Relaxed structures: Na

Biaxial strain was applied to pure Na in the (110) plane. Positive strain is tensile. The atoms and the rest of the lattice relaxed, so that the only stress is the imposed one.

Na (Im-3m), relaxed in rVV10 (VASP):
{"group": "Im-3m", "cell": {"a": 4.111}, "sites": [["Na", "2a", 0, 0, 0]]}

Na (Im-3m), relaxed in vdW-DF2 (SIESTA):
{"group": "Im-3m", "cell": {"a": 4.14}, "sites": [["Na", "2a", 0, 0, 0]]}

Na (Im-3m), -1% biaxial strain in the (110) plane, relaxed in PBEsol (our DFT code) (doubtful):
{"group": "Fmmm", "cell": {"a": 4.131, "b": 5.841, "c": 5.964}, "sites": [["Na", "4a", 0, 0, 0]]}

Na (Im-3m), -1% biaxial strain in the (110) plane, relaxed in rVV10 (VASP):
{"group": "Fmmm", "cell": {"a": 4.068, "b": 5.753, "c": 5.882}, "sites": [["Na", "4a", 0, 0, 0]]}

Na (Im-3m), -1% biaxial strain in the (110) plane, relaxed in vdW-DF2 (SIESTA):
{"group": "Fmmm", "cell": {"a": 4.098, "b": 5.796, "c": 5.928}, "sites": [["Na", "4a", 0, 0, 0]]}

Na (Im-3m), -0.5% biaxial strain in the (110) plane, relaxed in PBEsol (our DFT code) (doubtful):
{"group": "Fmmm", "cell": {"a": 4.151, "b": 5.871, "c": 5.935}, "sites": [["Na", "4a", 0, 0, 0]]}

Na (Im-3m), -0.5% biaxial strain in the (110) plane, relaxed in rVV10 (VASP):
{"group": "Fmmm", "cell": {"a": 4.089, "b": 5.782, "c": 5.852}, "sites": [["Na", "4a", 0, 0, 0]]}

Na (Im-3m), -0.5% biaxial strain in the (110) plane, relaxed in vdW-DF2 (SIESTA):
{"group": "Fmmm", "cell": {"a": 4.119, "b": 5.825, "c": 5.898}, "sites": [["Na", "4a", 0, 0, 0]]}

Na (Im-3m), +0.5% biaxial strain in the (110) plane, relaxed in PBEsol (our DFT code) (doubtful):
{"group": "Fmmm", "cell": {"a": 4.193, "b": 5.864, "c": 5.93}, "sites": [["Na", "4a", 0, 0, 0]]}

Na (Im-3m), +0.5% biaxial strain in the (110) plane, relaxed in rVV10 (VASP):
{"group": "Fmmm", "cell": {"a": 4.13, "b": 5.779, "c": 5.84}, "sites": [["Na", "4a", 0, 0, 0]]}

Na (Im-3m), +0.5% biaxial strain in the (110) plane, relaxed in vdW-DF2 (SIESTA):
{"group": "Fmmm", "cell": {"a": 4.16, "b": 5.824, "c": 5.883}, "sites": [["Na", "4a", 0, 0, 0]]}

Na (Im-3m), +1% biaxial strain in the (110) plane, relaxed in PBEsol (our DFT code) (doubtful):
{"group": "Fmmm", "cell": {"a": 4.214, "b": 5.828, "c": 5.959}, "sites": [["Na", "4a", 0, 0, 0]]}

Na (Im-3m), +1% biaxial strain in the (110) plane, relaxed in rVV10 (VASP):
{"group": "Fmmm", "cell": {"a": 4.15, "b": 5.741, "c": 5.869}, "sites": [["Na", "4a", 0, 0, 0]]}

Na (Im-3m), +1% biaxial strain in the (110) plane, relaxed in r2SCAN (our DFT code):
{"group": "Fmmm", "cell": {"a": 4.267, "b": 5.899, "c": 6.035}, "sites": [["Na", "4a", 0, 0, 0]]}

Na (Im-3m), +1% biaxial strain in the (110) plane, relaxed in vdW-DF2 (SIESTA):
{"group": "Fmmm", "cell": {"a": 4.181, "b": 5.787, "c": 5.913}, "sites": [["Na", "4a", 0, 0, 0]]}

Na (Im-3m), +1% biaxial strain in the (110) plane, other dimensions held, relaxed in PBEsol (our DFT code) (doubtful):
{"group": "Fmmm", "cell": {"a": 4.214, "b": 5.9, "c": 5.959}, "sites": [["Na", "4a", 0, 0, 0]]}

Na (Im-3m), +1% biaxial strain in the (110) plane, other dimensions held, relaxed in rVV10 (VASP):
{"group": "Fmmm", "cell": {"a": 4.15, "b": 5.811, "c": 5.869}, "sites": [["Na", "4a", 0, 0, 0]]}

Na (Im-3m), +1% biaxial strain in the (110) plane, other dimensions held, relaxed in vdW-DF2 (SIESTA):
{"group": "Fmmm", "cell": {"a": 4.181, "b": 5.854, "c": 5.913}, "sites": [["Na", "4a", 0, 0, 0]]}
